Relaxed structures: YScAuAg

Films of YScAuAg with (110) faces were cut to different thicknesses. Each has the bulk's composition, and bare surfaces. The in-plane lattice was held at the bulk's, and all atoms relaxed.

The (110) surface of YScAuAg (F-43m), 4.9 Å film, relaxed in r2SCAN:
8
Lattice="7.0071 0 0 0 4.9548 0 0 0 15.4538" pbc="T T F"
Y 3.44 2.477 6.25
Ag 5.453 0 6.607
Au 1.577 0 6.832
Sc 0.04 2.477 6.772
Au 5.081 2.477 8.622
Sc 3.544 0 8.682
Ag 1.949 2.477 8.847
Y 6.944 0 9.204

The (110) surface of YScAuAg (F-43m), 4.9 Å film, relaxed in PBEsol:
8
Lattice="6.9405 0 0 0 4.9077 0 0 0 15.4538" pbc="T T F"
Y 3.413 2.454 6.261
Ag 5.397 0 6.647
Au 1.564 0 6.843
Sc 0.037 2.454 6.751
Au 5.035 2.454 8.611
Sc 3.507 0 8.703
Ag 1.926 2.454 8.807
Y 6.883 0 9.193

The (110) surface of YScAuAg (F-43m), 4.9 Å film, relaxed in r2SCAN+D3(BJ)-ATM:
8
Lattice="6.9791 0 0 0 4.935 0 0 0 15.4538" pbc="T T F"
Y 3.428 2.467 6.241
Ag 5.43 0 6.613
Au 1.572 0 6.832
Sc 0.039 2.467 6.764
Au 5.062 2.467 8.622
Sc 3.529 0 8.69
Ag 1.94 2.467 8.841
Y 6.917 0 9.213

The (110) surface of YScAuAg (F-43m), 7.4 Å film, relaxed in r2SCAN:
12
Lattice="7.0071 0 0 0 4.9548 0 0 0 17.9077" pbc="T T F"
Y 3.499 2.477 6.391
Ag 5.322 0 6.519
Sc 0.022 2.477 6.615
Au 1.73 0 6.768
Sc 3.496 0 8.954
Y 6.929 0 8.954
Ag 1.906 2.477 8.954
Au 5.061 2.477 8.954
Au 1.73 0 11.139
Sc 0.022 2.477 11.293
Ag 5.322 0 11.389
Y 3.499 2.477 11.517

The (110) surface of YScAuAg (F-43m), 7.4 Å film, relaxed in PBEsol:
12
Lattice="6.9405 0 0 0 4.9077 0 0 0 17.9077" pbc="T T F"
Y 3.462 2.454 6.399
Ag 5.259 0 6.569
Sc 0.02 2.454 6.638
Au 1.721 0 6.779
Sc 3.471 0 8.954
Y 6.876 0 8.954
Ag 1.899 2.454 8.954
Au 5.003 2.454 8.954
Au 1.721 0 11.129
Ag 5.259 0 11.339
Sc 0.02 2.454 11.27
Y 3.462 2.454 11.508

The (110) surface of YScAuAg (F-43m), 7.4 Å film, relaxed in r2SCAN+D3(BJ)-ATM:
12
Lattice="6.9791 0 0 0 4.935 0 0 0 17.9077" pbc="T T F"
Y 3.483 2.467 6.385
Ag 5.299 0 6.528
Sc 0.022 2.467 6.615
Au 1.723 0 6.768
Sc 3.484 0 8.954
Y 6.904 0 8.954
Ag 1.902 2.467 8.954
Au 5.042 2.467 8.954
Au 1.723 0 11.139
Sc 0.022 2.467 11.293
Ag 5.299 0 11.38
Y 3.483 2.467 11.523

The (110) surface of YScAuAg (F-43m), 9.8 Å film, relaxed in r2SCAN:
16
Lattice="7.0071 0 0 0 4.9548 0 0 0 20.3615" pbc="T T F"
Y 3.456 2.477 6.165
Ag 5.402 0 6.564
Sc 0.007 2.477 6.572
Au 1.643 0 6.725
Au 5.049 2.477 8.58
Ag 1.912 2.477 8.686
Sc 3.551 0 8.769
Y 0.003 0 9.117
Y 3.506 2.477 11.245
Sc 0.047 2.477 11.593
Ag 5.415 0 11.676
Au 1.545 0 11.781
Au 5.146 2.477 13.637
Sc 3.511 0 13.789
Ag 1.899 2.477 13.798
Y 6.959 0 14.196

The (110) surface of YScAuAg (F-43m), 9.8 Å film, relaxed in PBEsol:
16
Lattice="6.9405 0 0 0 4.9077 0 0 0 20.3615" pbc="T T F"
Y 3.423 2.454 6.202
Ag 5.338 0 6.63
Sc 0.012 2.454 6.598
Au 1.636 0 6.759
Au 5.006 2.454 8.598
Ag 1.892 2.454 8.698
Sc 3.511 0 8.816
Y 0.004 0 9.127
Y 3.474 2.454 11.234
Sc 0.041 2.454 11.545
Ag 5.363 0 11.664
Au 1.535 0 11.763
Au 5.106 2.454 13.602
Ag 1.868 2.454 13.731
Sc 3.482 0 13.764
Y 6.893 0 14.159

The (110) surface of YScAuAg (F-43m), 9.8 Å film, relaxed in r2SCAN+D3(BJ)-ATM:
16
Lattice="6.9791 0 0 0 4.935 0 0 0 20.3615" pbc="T T F"
Y 3.444 2.467 6.172
Ag 5.373 0 6.58
Sc 0.008 2.467 6.572
Au 1.642 0 6.734
Au 5.037 2.467 8.594
Ag 1.899 2.467 8.694
Sc 3.534 0 8.791
Y 0.001 0 9.117
Y 3.49 2.467 11.244
Sc 0.044 2.467 11.57
Ag 5.389 0 11.668
Au 1.547 0 11.767
Au 5.131 2.467 13.627
Sc 3.498 0 13.79
Ag 1.883 2.467 13.782
Y 6.934 0 14.19
